Relaxed structures: MoRu4Al3

One point defect at a time was put into MoRu4Al3: Al vacancy (site 1 of 3); Ru vacancy. The perfect cell has 32 atoms. Its lattice was held, and the atoms relaxed.

A neutral Al vacancy (site 1 of 3) in MoRu4Al3 (P4/mmm), 32-atom cell, relaxed in r2SCAN:
{"group": "I4/mmm", "cell": {"a": 8.506, "c": 12.066}, "sites": [["Al", "2b", 0, 0, 0.5], ["Al", "4c", 0, 0.5, 0], ["Al", "8f", 0.25, 0.25, 0.25], ["Al", "8h", 0.2495, 0.2495, 0], ["Mo", "4d", 0, 0.5, 0.25], ["Mo", "4e", 0, 0, 0.2454], ["Ru", "16n", 0, 0.2476, 0.1228], ["Ru", "16n", 0, 0.2494, 0.3759]]}

A neutral Al vacancy (site 1 of 3) in MoRu4Al3 (P4/mmm), 32-atom cell, relaxed in PBEsol:
{"group": "I4/mmm", "cell": {"a": 8.475, "c": 12.034}, "sites": [["Al", "2b", 0, 0, 0.5], ["Al", "4c", 0, 0.5, 0], ["Al", "8f", 0.25, 0.25, 0.25], ["Al", "8h", 0.2491, 0.2491, 0], ["Mo", "4d", 0, 0.5, 0.25], ["Mo", "4e", 0, 0, 0.2453], ["Ru", "16n", 0, 0.2471, 0.1226], ["Ru", "16n", 0, 0.2495, 0.3759]]}

A neutral Ru vacancy in MoRu4Al3 (P4/mmm), 32-atom cell, relaxed in r2SCAN:
{"group": "Imm2", "cell": {"a": 8.506, "b": 8.506, "c": 12.066}, "sites": [["Al", "4c", 0.2438, 0.5, 0.4969], ["Al", "4c", 0.2487, 0, 0.5007], ["Al", "4d", 0, 0.248, 0.7499], ["Al", "4d", 0, 0.2487, 0.0004], ["Al", "4d", 0, 0.2514, 0.4987], ["Al", "4d", 0, 0.2549, 0.2521], ["Mo", "4c", 0.2446, 0.5, 0.2532], ["Mo", "4c", 0.2486, 0, 0.2488], ["Ru", "2a", 0, 0, 0.1247], ["Ru", "2a", 0, 0, 0.376], ["Ru", "2a", 0, 0, 0.6276], ["Ru", "2a", 0, 0, 0.8777], ["Ru", "2b", 0, 0.5, 0.1254], ["Ru", "2b", 0, 0.5, 0.6255], ["Ru", "2b", 0, 0.5, 0.8764], ["Ru", "8e", 0.2487, 0.252, 0.6229], ["Ru", "8e", 0.2492, 0.2482, 0.8744]]}

A neutral Ru vacancy in MoRu4Al3 (P4/mmm), 32-atom cell, relaxed in PBEsol:
{"group": "Imm2", "cell": {"a": 8.475, "b": 8.475, "c": 12.034}, "sites": [["Al", "4c", 0.2418, 0, 0.4962], ["Al", "4c", 0.2491, 0.5, 0.5007], ["Al", "4d", 0, 0.244, 0.2528], ["Al", "4d", 0, 0.2472, 0.4982], ["Al", "4d", 0, 0.2511, 0.0005], ["Al", "4d", 0, 0.2519, 0.7499], ["Mo", "4c", 0.245, 0, 0.2532], ["Mo", "4c", 0.248, 0.5, 0.2486], ["Ru", "2a", 0, 0, 0.1254], ["Ru", "2a", 0, 0, 0.6261], ["Ru", "2a", 0, 0, 0.8764], ["Ru", "2b", 0, 0.5, 0.1244], ["Ru", "2b", 0, 0.5, 0.3762], ["Ru", "2b", 0, 0.5, 0.6273], ["Ru", "2b", 0, 0.5, 0.8779], ["Ru", "8e", 0.2487, 0.2481, 0.623], ["Ru", "8e", 0.2489, 0.2513, 0.8746]]}
